Computed properties of Ca9Sn2GeO3 (P-3m1)

Ca9Sn2GeO3 was derived from Ca3SnO (Pm-3m) by replacing 33.3% of the Sn by Ge in an ordered pattern.

PBE: plane-wave DFT (VASP), gave the structure
B3LYP: hybrid DFT (VASP), at the PBE geometry
SevenNet-l3i5: machine-learned potential, relaxed for itself

Computing times, on virtual CPUs of a shared server
Method | k-points | One run
PBE (VASP) | 5×5×3 | 5.1 min on 2 CPUs
revTPSS (VASP) | 5×5×3 | 5.6 min on 4 CPUs
B3LYP (VASP) | 3×3×2 | 12 min on 8 CPUs
SevenNet-l3i5 | n/a | under 1 s on 1 CPU
One run is the wall time to compute the 15-atom cell from scratch, at fixed geometry with those k-points, plus any analysis of its bands, orbitals and charges, which differs between methods.

The crystal is trigonal, P-3m1 (No. 164), with a = 6.810 Å, c = 8.334 Å. Its sites are O 1b (0, 0, 1/2), 2d (2/3, 1/3, 0.165); Ca 6i (0.3306, 0.1653, 0.330), 3e (0, 1/2, 0); Ge 1a (0, 0, 0); Sn 2d (1/3, 2/3, 0.334).

Band gap (eV): PBE gives 0.00, B3LYP gives 0.87
Formation energy (eV/atom): PBE gives −1.608, SevenNet-l3i5 gives −1.608
Volume per atom (Å³): PBE gives 22.31, SevenNet-l3i5 gives 22.32
Bulk modulus (GPa): SevenNet-l3i5 gives 58

It has no band gap in PBE.

At 0 K, SevenNet-l3i5 finds no imaginary vibration in a supercell of 60 atoms.